Relaxed structures: RhPd5

Biaxial strain was applied to RhPd5 in the (100) plane. Positive strain is tensile. Indices refer to the conventional cell of the ordered crystal (P4/mmm). On the cubic axes of the simpler crystal in which Rh and Pd aren't told apart, (100) is of the type {110}. The atoms and the rest of the lattice relaxed, so that the only stress is the imposed one.

RhPd5 (P4/mmm), relaxed in rev-vdW-DF2 (VASP):
{"group": "P4/mmm", "cell": {"a": 2.756, "c": 11.637}, "sites": [["Pd", "1d", 0.5, 0.5, 0.5], ["Pd", "2g", 0, 0, 0.33], ["Pd", "2h", 0.5, 0.5, 0.161], ["Rh", "1a", 0, 0, 0]]}

RhPd5 (P4/mmm), relaxed in TM (VASP):
{"group": "P4/mmm", "cell": {"a": 2.744, "c": 11.59}, "sites": [["Pd", "1d", 0.5, 0.5, 0.5], ["Pd", "2g", 0, 0, 0.3302], ["Pd", "2h", 0.5, 0.5, 0.1616], ["Rh", "1a", 0, 0, 0]]}

RhPd5 (P4/mmm), relaxed in HSE06 (our DFT code):
{"group": "P4/mmm", "cell": {"a": 2.736, "c": 11.783}, "sites": [["Pd", "1d", 0.5, 0.5, 0.5], ["Pd", "2g", 0, 0, 0.3275], ["Pd", "2h", 0.5, 0.5, 0.1579], ["Rh", "1a", 0, 0, 0]]}

RhPd5 (P4/mmm), -1% biaxial strain in the (100) plane, relaxed in r2SCAN (our DFT code):
{"group": "Pmmm", "cell": {"a": 2.727, "b": 2.786, "c": 11.527}, "sites": [["Pd", "1h", 0.5, 0.5, 0.5], ["Pd", "2q", 0, 0, 0.3298], ["Pd", "2t", 0.5, 0.5, 0.1608], ["Rh", "1a", 0, 0, 0]]}

RhPd5 (P4/mmm), -1% biaxial strain in the (100) plane, relaxed in PBEsol (our DFT code):
{"group": "Pmmm", "cell": {"a": 2.706, "b": 2.763, "c": 11.435}, "sites": [["Pd", "1h", 0.5, 0.5, 0.5], ["Pd", "2q", 0, 0, 0.3304], ["Pd", "2t", 0.5, 0.5, 0.1616], ["Rh", "1a", 0, 0, 0]]}

RhPd5 (P4/mmm), -1% biaxial strain in the (100) plane, relaxed in rev-vdW-DF2 (VASP):
{"group": "Pmmm", "cell": {"a": 2.728, "b": 2.786, "c": 11.521}, "sites": [["Pd", "1h", 0.5, 0.5, 0.5], ["Pd", "2q", 0, 0, 0.3301], ["Pd", "2t", 0.5, 0.5, 0.1613], ["Rh", "1a", 0, 0, 0]]}

RhPd5 (P4/mmm), -1% biaxial strain in the (100) plane, relaxed in r2SCAN+D3(BJ)-ATM (our DFT code):
{"group": "Pmmm", "cell": {"a": 2.72, "b": 2.779, "c": 11.497}, "sites": [["Pd", "1h", 0.5, 0.5, 0.5], ["Pd", "2q", 0, 0, 0.3299], ["Pd", "2t", 0.5, 0.5, 0.161], ["Rh", "1a", 0, 0, 0]]}

RhPd5 (P4/mmm), -1% biaxial strain in the (100) plane, relaxed in TM (VASP):
{"group": "Pmmm", "cell": {"a": 2.717, "b": 2.774, "c": 11.473}, "sites": [["Pd", "1h", 0.5, 0.5, 0.5], ["Pd", "2q", 0, 0, 0.3304], ["Pd", "2t", 0.5, 0.5, 0.1619], ["Rh", "1a", 0, 0, 0]]}

RhPd5 (P4/mmm), -1% biaxial strain in the (100) plane, relaxed in HSE06 (our DFT code):
{"group": "Pmmm", "cell": {"a": 2.709, "b": 2.767, "c": 11.667}, "sites": [["Pd", "1h", 0.5, 0.5, 0.5], ["Pd", "2q", 0, 0, 0.3278], ["Pd", "2t", 0.5, 0.5, 0.1584], ["Rh", "1a", 0, 0, 0]]}

RhPd5 (P4/mmm), -2% biaxial strain in the (100) plane, relaxed in r2SCAN (our DFT code):
{"group": "Pmmm", "cell": {"a": 2.699, "b": 2.824, "c": 11.411}, "sites": [["Pd", "1h", 0.5, 0.5, 0.5], ["Pd", "2q", 0, 0, 0.33], ["Pd", "2t", 0.5, 0.5, 0.1611], ["Rh", "1a", 0, 0, 0]]}

RhPd5 (P4/mmm), -2% biaxial strain in the (100) plane, relaxed in PBEsol (our DFT code):
{"group": "Pmmm", "cell": {"a": 2.678, "b": 2.799, "c": 11.319}, "sites": [["Pd", "1h", 0.5, 0.5, 0.5], ["Pd", "2q", 0, 0, 0.3306], ["Pd", "2t", 0.5, 0.5, 0.1619], ["Rh", "1a", 0, 0, 0]]}

RhPd5 (P4/mmm), -2% biaxial strain in the (100) plane, relaxed in rev-vdW-DF2 (VASP):
{"group": "Pmmm", "cell": {"a": 2.7, "b": 2.823, "c": 11.405}, "sites": [["Pd", "1h", 0.5, 0.5, 0.5], ["Pd", "2q", 0, 0, 0.3303], ["Pd", "2t", 0.5, 0.5, 0.1616], ["Rh", "1a", 0, 0, 0]]}

RhPd5 (P4/mmm), -2% biaxial strain in the (100) plane, relaxed in r2SCAN+D3(BJ)-ATM (our DFT code):
{"group": "Pmmm", "cell": {"a": 2.693, "b": 2.817, "c": 11.38}, "sites": [["Pd", "1h", 0.5, 0.5, 0.5], ["Pd", "2q", 0, 0, 0.3301], ["Pd", "2t", 0.5, 0.5, 0.1613], ["Rh", "1a", 0, 0, 0]]}

RhPd5 (P4/mmm), -2% biaxial strain in the (100) plane, relaxed in TM (VASP):
{"group": "Pmmm", "cell": {"a": 2.689, "b": 2.809, "c": 11.357}, "sites": [["Pd", "1h", 0.5, 0.5, 0.5], ["Pd", "2q", 0, 0, 0.3306], ["Pd", "2t", 0.5, 0.5, 0.1622], ["Rh", "1a", 0, 0, 0]]}

RhPd5 (P4/mmm), -2% biaxial strain in the (100) plane, relaxed in HSE06 (our DFT code):
{"group": "Pmmm", "cell": {"a": 2.681, "b": 2.807, "c": 11.549}, "sites": [["Pd", "1h", 0.5, 0.5, 0.5], ["Pd", "2q", 0, 0, 0.3281], ["Pd", "2t", 0.5, 0.5, 0.1588], ["Rh", "1a", 0, 0, 0]]}

RhPd5 (P4/mmm), -3% biaxial strain in the (100) plane, relaxed in r2SCAN (our DFT code):
{"group": "Pmmm", "cell": {"a": 2.672, "b": 2.868, "c": 11.294}, "sites": [["Pd", "1h", 0.5, 0.5, 0.5], ["Pd", "2q", 0, 0, 0.3302], ["Pd", "2t", 0.5, 0.5, 0.1614], ["Rh", "1a", 0, 0, 0]]}

RhPd5 (P4/mmm), -3% biaxial strain in the (100) plane, relaxed in PBEsol (our DFT code):
{"group": "Pmmm", "cell": {"a": 2.651, "b": 2.84, "c": 11.204}, "sites": [["Pd", "1h", 0.5, 0.5, 0.5], ["Pd", "2q", 0, 0, 0.3308], ["Pd", "2t", 0.5, 0.5, 0.1622], ["Rh", "1a", 0, 0, 0]]}

RhPd5 (P4/mmm), -3% biaxial strain in the (100) plane, relaxed in rev-vdW-DF2 (VASP):
{"group": "Pmmm", "cell": {"a": 2.673, "b": 2.865, "c": 11.289}, "sites": [["Pd", "1h", 0.5, 0.5, 0.5], ["Pd", "2q", 0, 0, 0.3306], ["Pd", "2t", 0.5, 0.5, 0.1619], ["Rh", "1a", 0, 0, 0]]}

RhPd5 (P4/mmm), -3% biaxial strain in the (100) plane, relaxed in r2SCAN+D3(BJ)-ATM (our DFT code):
{"group": "Pmmm", "cell": {"a": 2.665, "b": 2.861, "c": 11.264}, "sites": [["Pd", "1h", 0.5, 0.5, 0.5], ["Pd", "2q", 0, 0, 0.3303], ["Pd", "2t", 0.5, 0.5, 0.1616], ["Rh", "1a", 0, 0, 0]]}

RhPd5 (P4/mmm), -3% biaxial strain in the (100) plane, relaxed in TM (VASP):
{"group": "Pmmm", "cell": {"a": 2.662, "b": 2.85, "c": 11.242}, "sites": [["Pd", "1h", 0.5, 0.5, 0.5], ["Pd", "2q", 0, 0, 0.3308], ["Pd", "2t", 0.5, 0.5, 0.1624], ["Rh", "1a", 0, 0, 0]]}

RhPd5 (P4/mmm), -3% biaxial strain in the (100) plane, relaxed in HSE06 (our DFT code):
{"group": "Pmmm", "cell": {"a": 2.654, "b": 2.857, "c": 11.431}, "sites": [["Pd", "1h", 0.5, 0.5, 0.5], ["Pd", "2q", 0, 0, 0.3283], ["Pd", "2t", 0.5, 0.5, 0.159], ["Rh", "1a", 0, 0, 0]]}

RhPd5 (P4/mmm), -3% biaxial strain in the (100) plane, other dimensions held, relaxed in r2SCAN (our DFT code):
{"group": "Pmmm", "cell": {"a": 2.672, "b": 2.754, "c": 11.294}, "sites": [["Pd", "1h", 0.5, 0.5, 0.5], ["Pd", "2q", 0, 0, 0.3304], ["Pd", "2t", 0.5, 0.5, 0.1619], ["Rh", "1a", 0, 0, 0]]}

RhPd5 (P4/mmm), -3% biaxial strain in the (100) plane, other dimensions held, relaxed in PBEsol (our DFT code):
{"group": "Pmmm", "cell": {"a": 2.651, "b": 2.733, "c": 11.204}, "sites": [["Pd", "1h", 0.5, 0.5, 0.5], ["Pd", "2q", 0, 0, 0.3309], ["Pd", "2t", 0.5, 0.5, 0.1625], ["Rh", "1a", 0, 0, 0]]}

RhPd5 (P4/mmm), -3% biaxial strain in the (100) plane, other dimensions held, relaxed in rev-vdW-DF2 (VASP):
{"group": "Pmmm", "cell": {"a": 2.673, "b": 2.755, "c": 11.289}, "sites": [["Pd", "1h", 0.5, 0.5, 0.5], ["Pd", "2q", 0, 0, 0.3307], ["Pd", "2t", 0.5, 0.5, 0.1622], ["Rh", "1a", 0, 0, 0]]}

RhPd5 (P4/mmm), -3% biaxial strain in the (100) plane, other dimensions held, relaxed in r2SCAN+D3(BJ)-ATM (our DFT code):
{"group": "Pmmm", "cell": {"a": 2.665, "b": 2.748, "c": 11.264}, "sites": [["Pd", "1h", 0.5, 0.5, 0.5], ["Pd", "2q", 0, 0, 0.3305], ["Pd", "2t", 0.5, 0.5, 0.162], ["Rh", "1a", 0, 0, 0]]}

RhPd5 (P4/mmm), -3% biaxial strain in the (100) plane, other dimensions held, relaxed in TM (VASP):
{"group": "Pmmm", "cell": {"a": 2.662, "b": 2.744, "c": 11.242}, "sites": [["Pd", "1h", 0.5, 0.5, 0.5], ["Pd", "2q", 0, 0, 0.3309], ["Pd", "2t", 0.5, 0.5, 0.1628], ["Rh", "1a", 0, 0, 0]]}

RhPd5 (P4/mmm), -3% biaxial strain in the (100) plane, other dimensions held, relaxed in HSE06 (our DFT code):
{"group": "Pmmm", "cell": {"a": 2.654, "b": 2.736, "c": 11.431}, "sites": [["Pd", "1h", 0.5, 0.5, 0.5], ["Pd", "2q", 0, 0, 0.3288], ["Pd", "2t", 0.5, 0.5, 0.1598], ["Rh", "1a", 0, 0, 0]]}
